Relaxed structures: NaNO2

Hydrostatic pressure was applied to NaNO2. The atoms and the lattice relaxed at each pressure.

NaNO2 (Imm2), relaxed in PBEsol (VASP):
{"group": "Imm2", "cell": {"a": 3.547, "b": 5.418, "c": 5.522}, "sites": [["N", "2a", 0, 0, 0.1246], ["Na", "2a", 0, 0, 0.5861], ["O", "4d", 0, 0.1965, 0.0002]]}

NaNO2 (Imm2), relaxed in PBEsol+D3 (SIESTA):
{"group": "Imm2", "cell": {"a": 3.492, "b": 5.411, "c": 5.452}, "sites": [["N", "2a", 0, 0, 0.127], ["Na", "2a", 0, 0, 0.587], ["O", "4d", 0, 0.1981, 0.9986]]}

NaNO2 (Imm2), at 2.5 GPa, relaxed in PBEsol (VASP):
{"group": "Imm2", "cell": {"a": 3.373, "b": 5.369, "c": 5.404}, "sites": [["N", "2a", 0, 0, 0.126], ["Na", "2a", 0, 0, 0.5879], ["O", "4d", 0, 0.1977, 0.9986]]}

NaNO2 (Imm2), at 2.5 GPa, relaxed in PBEsol+D3 (SIESTA):
{"group": "Imm2", "cell": {"a": 3.304, "b": 5.393, "c": 5.349}, "sites": [["N", "2a", 0, 0, 0.1282], ["Na", "2a", 0, 0, 0.5888], ["O", "4d", 0, 0.1981, 0.9971]]}

NaNO2 (Imm2), at 5 GPa, relaxed in PBEsol (VASP):
{"group": "Imm2", "cell": {"a": 3.247, "b": 5.345, "c": 5.315}, "sites": [["N", "2a", 0, 0, 0.127], ["Na", "2a", 0, 0, 0.5893], ["O", "4d", 0, 0.1982, 0.9974]]}

NaNO2 (Imm2), at 5 GPa, relaxed in PBEsol+D3 (SIESTA):
{"group": "Imm2", "cell": {"a": 3.173, "b": 5.386, "c": 5.269}, "sites": [["N", "2a", 0, 0, 0.1291], ["Na", "2a", 0, 0, 0.5901], ["O", "4d", 0, 0.1979, 0.9959]]}

NaNO2 (Imm2), at 10 GPa, relaxed in PBEsol (VASP):
{"group": "Imm2", "cell": {"a": 3.07, "b": 5.32, "c": 5.181}, "sites": [["N", "2a", 0, 0, 0.1287], ["Na", "2a", 0, 0, 0.5914], ["O", "4d", 0, 0.1984, 0.9955]]}

NaNO2 (Imm2), at 10 GPa, relaxed in PBEsol+D3 (SIESTA):
{"group": "Imm2", "cell": {"a": 2.994, "b": 5.377, "c": 5.145}, "sites": [["N", "2a", 0, 0, 0.1307], ["Na", "2a", 0, 0, 0.5922], ["O", "4d", 0, 0.1974, 0.9941]]}
